Relaxed structures: Ag2HgSnSe2Te2

In Ag2HgSnSe2Te2, a fraction x of the Ag atoms was replaced by Cu. Every composition used one cell of 8 atoms with 2 of these sites, and the atoms and the lattice relaxed.

Ag2HgSnSe2Te2 (Fmm2), relaxed in SOGGA (VASP):
{"group": "Fmm2", "cell": {"a": 8.667, "b": 8.879, "c": 12.33}, "sites": [["Ag", "8b", 0.25, 0.25, 0.0016], ["Hg", "4a", 0, 0, 0.235], ["Se", "8d", 0.243, 0, 0.6088], ["Sn", "4a", 0, 0, 0.7318], ["Te", "8c", 0, 0.2464, 0.8691]]}

Ag2HgSnSe2Te2 (Fmm2), relaxed in HISS+SOC (our DFT code):
{"group": "Fmm2", "cell": {"a": 8.635, "b": 8.912, "c": 12.74}, "sites": [["Ag", "8b", 0.25, 0.25, 0.0015], ["Hg", "4a", 0, 0, 0.2368], ["Se", "8d", 0.2405, 0, 0.6147], ["Sn", "4a", 0, 0, 0.7317], ["Te", "8c", 0, 0.2443, 0.8624]]}

CuAgHgSnSe2Te2 (C2), relaxed in PBEsol (our DFT code):
{"group": "C2", "cell": {"a": 8.676, "b": 11.944, "c": 6.14, "beta": 134.57}, "sites": [["Ag", "2b", 0, 0.001, 0.5], ["Cu", "2b", 0, 0.4977, 0.5], ["Hg", "2a", 0, 0.7671, 0], ["Se", "4c", 0.2288, 0.3973, 0.9707], ["Sn", "2a", 0, 0.2682, 0], ["Te", "4c", 0.2385, 0.6228, 0.5047]]}

CuAgHgSnSe2Te2 (C2), relaxed in SOGGA (VASP):
{"group": "C2", "cell": {"a": 8.642, "b": 11.883, "c": 6.118, "beta": 134.55}, "sites": [["Ag", "2b", 0, 0.0007, 0.5], ["Cu", "2b", 0, 0.4976, 0.5], ["Hg", "2a", 0, 0.7671, 0], ["Se", "4c", 0.2292, 0.3976, 0.9715], ["Sn", "2a", 0, 0.2683, 0], ["Te", "4c", 0.2386, 0.6226, 0.5046]]}

CuAgHgSnSe2Te2 (C2), relaxed in HSE06 (our DFT code):
{"group": "C2", "cell": {"a": 8.706, "b": 12.17, "c": 6.184, "beta": 134.26}, "sites": [["Ag", "2b", 0, 0.0008, 0.5], ["Cu", "2b", 0, 0.4977, 0.5], ["Hg", "2a", 0, 0.7639, 0], ["Se", "4c", 0.2261, 0.3934, 0.9717], ["Sn", "2a", 0, 0.2689, 0], ["Te", "4c", 0.2426, 0.6281, 0.512]]}

CuAgHgSnSe2Te2 (C2), relaxed in HISS+SOC (our DFT code):
{"group": "C2", "cell": {"a": 8.613, "b": 12.171, "c": 6.129, "beta": 134.13}, "sites": [["Ag", "2b", 0, 0.9994, 0.5], ["Cu", "2b", 0, 0.498, 0.5], ["Hg", "2a", 0, 0.7644, 0], ["Se", "4c", 0.2265, 0.392, 0.9715], ["Sn", "2a", 0, 0.2686, 0], ["Te", "4c", 0.2423, 0.6299, 0.5102]]}
